Crystal record: BaAgGa (P4/nmm)

This crystal was modelled from BaAgSn (P4/nmm) by replacing Sn by Ga.

How was it computed?
Structure relaxed by r2SCAN in a DFT program. Relaxed separately: the hybrid HSE06.

Computing times, on virtual CPUs of a shared AMD EPYC server
Method | k-points | One run
r2SCAN | 7×7×5 | 51 s on 1 CPU
r2SCAN+SOC | 7×7×5 | 44 s on 2 CPUs
HSE06 | 6×6×4 | 58 s on 4 CPUs
HSEsol | 6×6×4 | 57 s on 4 CPUs
One run is the wall time to compute the 6-atom cell from scratch, at fixed geometry with those k-points, plus any analysis of its bands, orbitals and charges, which differs between methods.

The plasma energy is the unscreened one, from the bands' slopes on the Fermi surface, which was sampled on a fine grid of its own, and not on the k-mesh. It is not the plasmon's energy, which is shifted by transitions between bands. Among metals that have been measured, Drude fits to optical data mostly come within 10% of such values for simple and noble metals. They are up to about 40% lower for transition metals and their compounds, and lower still for strongly correlated ones. The mean over directions is a root mean square, and can be far from the value in any one direction: here the values in the basal plane and along c differ by a factor of up to 2.6. The resistivity is only the part that phonons cause in a perfect, ordered crystal, by the Boltzmann equation with harmonic phonons and no thermal expansion. In tests, half of 74 compounds measured 1.1 to 2 times r2SCAN's value, or 1.2 to 2.1 times PBEsol's, in part from their defects. A quarter measured more, carbides often several times as much, and a few about a third less than was computed. With a mean free path under about 3 nm a real metal's resistivity begins to saturate. That is left out, and may be why PBEsol puts titanium's and vanadium's about 25% high. Vanadium's is 60% high in r2SCAN, which makes its coupling too strong. The mean over directions is the inverse of the mean conductivity, and is near a polycrystal's value. HSE06 tends to make a metal's bands too wide and its moments too large, so a GGA is often nearer to measurement.

Where are the atoms?
{"space_group": "P4/nmm (No. 129, origin choice 1)", "abc_angstrom": [4.659, 4.659, 7.972], "angles": [90, 90, 90], "sites": [["Ag", "2a", 0, 0, 0], ["Ga", "2c", 0, 0.5, 0.1753], ["Ba", "2c", 0.5, 0, 0.3198]]}

What does the calculation predict?
Method | Formation energy (eV/atom) | Volume per atom (Å³) | Resistivity from phonons at 300 K (mean over directions), in μΩ cm | Drude plasma energy (mean over directions), in eV
r2SCAN | −0.311 | 28.84 | 71.9 | 3.66
HSE06 | −0.284 | 29.75 | n/a | n/a

It has no band gap in r2SCAN. It has none in HSE06 or HSEsol either.

What is known of its stability?
At 0 K, r2SCAN finds no imaginary vibration in a supercell of 48 atoms.